Relaxed structures: SiO2

In SiO2, every Si atom was replaced by C, Ge or Sn. Each began in the structure of SiO2, and the atoms and the lattice relaxed within its symmetry.

SiO2 (Pna21), relaxed in r2SCAN (our DFT code):
{"group": "Pna2_1", "cell": {"a": 5.047, "b": 6.974, "c": 5.011}, "sites": [["O", "4a", 0.0157, 0.0534, 0.3045], ["O", "4a", 0.1582, 0.7003, 0.4463], ["Si", "4a", 0.0446, 0.1249, 0.9998]]}

SiO2 (Pna21), relaxed in N12 (VASP):
{"group": "Pna2_1", "cell": {"a": 5.152, "b": 7.235, "c": 5.13}, "sites": [["O", "4a", 0.0041, 0.0291, 0.2794], ["O", "4a", 0.2062, 0.7268, 0.471], ["Si", "4a", 0.021, 0.125, 0.0002]]}

CO2 (Pna21), relaxed in r2SCAN (our DFT code):
{"group": "Pna2_1", "cell": {"a": 4.069, "b": 5.515, "c": 4.017}, "sites": [["C", "4a", 0.0573, 0.1244, 0.998], ["O", "4a", 0.0321, 0.0877, 0.3421], ["O", "4a", 0.1153, 0.6683, 0.4105]]}

CO2 (Pna21), relaxed in PBEsol (our DFT code):
{"group": "Pna2_1", "cell": {"a": 4.073, "b": 5.534, "c": 4.019}, "sites": [["C", "4a", 0.0569, 0.1244, 0.998], ["O", "4a", 0.0316, 0.0877, 0.3423], ["O", "4a", 0.1155, 0.6686, 0.4102]]}

GeO2 (Pna21), relaxed in N12 (VASP):
{"group": "Pna2_1", "cell": {"a": 5.23, "b": 7.268, "c": 5.152}, "sites": [["Ge", "4a", 0.055, 0.1249, 0.9987], ["O", "4a", 0.0224, 0.0709, 0.3248], ["O", "4a", 0.1326, 0.6849, 0.4271]]}
